Relaxed structures: Ge3Si3N8

Biaxial strain was applied to Ge3Si3N8 in the (010) plane. Positive strain is tensile. Indices refer to the conventional cell of the ordered crystal (Pm). On the hexagonal axes of the simpler crystal in which Si and Ge aren't told apart, (010) is of the type {0001}. The atoms and the rest of the lattice relaxed, so that the only stress is the imposed one.

Ge3Si3N8 (Pm), -0.8% biaxial strain in the (010) plane, relaxed in PBEsol (VASP):
{"group": "Pm", "cell": {"a": 7.759, "b": 3.007, "c": 7.784, "beta": 119.87}, "sites": [["Ge", "1a", 0.2414, 0, 0.4138], ["Ge", "1b", 0.4044, 0.5, 0.1664], ["Ge", "1b", 0.8272, 0.5, 0.2308], ["N", "1a", 0.3161, 0, 0.0165], ["N", "1a", 0.3365, 0, 0.6787], ["N", "1a", 0.702, 0, 0.6733], ["N", "1a", 0.9736, 0, 0.2992], ["N", "1b", 0.0268, 0.5, 0.6957], ["N", "1b", 0.313, 0.5, 0.3397], ["N", "1b", 0.6621, 0.5, 0.9599], ["N", "1b", 0.6698, 0.5, 0.3422], ["Si", "1a", 0.1668, 0, 0.7616], ["Si", "1a", 0.5933, 0, 0.8252], ["Si", "1b", 0.7669, 0.5, 0.5971]]}

Ge3Si3N8 (Pm), +0.8% biaxial strain in the (010) plane, relaxed in PBEsol (VASP):
{"group": "Pm", "cell": {"a": 7.884, "b": 2.986, "c": 7.91, "beta": 119.87}, "sites": [["Ge", "1a", 0.2384, 0, 0.414], ["Ge", "1b", 0.4054, 0.5, 0.1695], ["Ge", "1b", 0.824, 0.5, 0.2291], ["N", "1a", 0.3193, 0, 0.017], ["N", "1a", 0.3366, 0, 0.6782], ["N", "1a", 0.7018, 0, 0.6724], ["N", "1a", 0.9725, 0, 0.3001], ["N", "1b", 0.0278, 0.5, 0.6965], ["N", "1b", 0.3106, 0.5, 0.3381], ["N", "1b", 0.6624, 0.5, 0.9592], ["N", "1b", 0.6698, 0.5, 0.3427], ["Si", "1a", 0.1701, 0, 0.7638], ["Si", "1a", 0.5925, 0, 0.8227], ["Si", "1b", 0.769, 0.5, 0.5967]]}

Ge3Si3N8 (Pm), +1.6% biaxial strain in the (010) plane, relaxed in PBEsol (VASP):
{"group": "Pm", "cell": {"a": 7.947, "b": 2.977, "c": 7.973, "beta": 119.87}, "sites": [["Ge", "1a", 0.2371, 0, 0.4141], ["Ge", "1b", 0.4058, 0.5, 0.1709], ["Ge", "1b", 0.8226, 0.5, 0.2284], ["N", "1a", 0.3205, 0, 0.0173], ["N", "1a", 0.3366, 0, 0.678], ["N", "1a", 0.7017, 0, 0.672], ["N", "1a", 0.9719, 0, 0.3003], ["N", "1b", 0.0284, 0.5, 0.6969], ["N", "1b", 0.3097, 0.5, 0.3377], ["N", "1b", 0.6625, 0.5, 0.9588], ["N", "1b", 0.6698, 0.5, 0.3429], ["Si", "1a", 0.1715, 0, 0.7648], ["Si", "1a", 0.5921, 0, 0.8216], ["Si", "1b", 0.7698, 0.5, 0.5965]]}

Ge3Si3N8 (Pm), +1.6% biaxial strain in the (010) plane, other dimensions held, relaxed in PBEsol (VASP):
{"group": "Pm", "cell": {"a": 7.947, "b": 2.996, "c": 7.973, "beta": 119.87}, "sites": [["Ge", "1a", 0.2367, 0, 0.4138], ["Ge", "1b", 0.4055, 0.5, 0.171], ["Ge", "1b", 0.8226, 0.5, 0.228], ["N", "1a", 0.3207, 0, 0.018], ["N", "1a", 0.3366, 0, 0.678], ["N", "1a", 0.7023, 0, 0.6719], ["N", "1a", 0.9712, 0, 0.2997], ["N", "1b", 0.0291, 0.5, 0.6976], ["N", "1b", 0.3088, 0.5, 0.3375], ["N", "1b", 0.6624, 0.5, 0.9581], ["N", "1b", 0.6698, 0.5, 0.3429], ["Si", "1a", 0.1717, 0, 0.7652], ["Si", "1a", 0.5924, 0, 0.8215], ["Si", "1b", 0.7702, 0.5, 0.5967]]}
